Crystal record: Sr2AgCuBiAs (Cm)

Sr2AgCuBiAs was modelled from Sr2AgCuAs2 (P-6m2) by replacing 50% of the As by Bi in an ordered pattern.

How was it computed?
VASP relaxed the cell in r2SCAN, with PBE PAW potentials (Cu, As, Sr_sv, Ag, Bi_d), a 500 eV cutoff, Gaussian smearing of 0.1 eV. That geometry also served for GAM (VASP). A copy was also relaxed with PBEsol (GPAW) and the machine-learned potential PET-OMat-S.

Computing times, on virtual CPUs of a shared Intel Xeon server
Method | k-points | One run
r2SCAN (VASP) | 7×7×7 | not given
r2SCAN (GPAW) | 7×7×7 | 51 min on 8 CPUs
PBEsol (GPAW) | 7×7×7 | 15 min on 8 CPUs
GAM (VASP) | 7×7×7 | not given
PET-OMat-S | n/a | under 1 s on 1 CPU
One run is the wall time to compute the 12-atom cell from scratch, at fixed geometry with those k-points, plus any analysis of its bands, orbitals and charges, which differs between methods.

GAM is a nonseparable gradient functional of the Minnesota family, made for molecules, including those with transition metals. The density of states is a broadened average over interpolated bands, and can be 20% or more from the value at the Fermi level itself.

Where are the atoms?
The crystal is monoclinic (Cm). Its primitive cell in extended XYZ format, in Å:
12
Lattice="-4.5817 0 0 0 7.9848 0.002 2.2908 -3.9949 -8.665" pbc="T T T"
Cu -2.291 -1.122 -8.624
Cu -2.291 6.506 -0.044
Bi -2.291 -1.319 -4.373
Bi 0 -2.647 -8.637
As 0 2.612 -4.343
As 0 5.34 -0.014
Sr -2.291 3.851 -6.508
Sr 0 0.129 -6.525
Sr -2.291 4.01 -2.142
Sr 0 -0.019 -2.144
Ag 0 5.14 -4.388
Ag -2.291 1.46 -4.236

What does the calculation predict?
Formation energy (eV/atom): r2SCAN gives −0.774, PBEsol gives −0.660, PET-OMat-S gives −0.630
Volume per atom (Å³): r2SCAN gives 26.41, PBEsol gives 25.55, PET-OMat-S gives 26.91
Bulk modulus (GPa): PET-OMat-S gives 43
Density of states within 0.4 eV of E_F (states/eV per atom): r2SCAN gives 0.08, PBEsol gives 0.15, GAM gives 0.16

It has no band gap in r2SCAN.

What is known of its stability?
At 0 K, PET-OMat-S finds no imaginary vibration in a supercell of 48 atoms. Its r2SCAN energy of mixing from Sr2AgCuAs2 and Sr2AgCuBi2 in the P-6m2 structure is +18 meV/atom.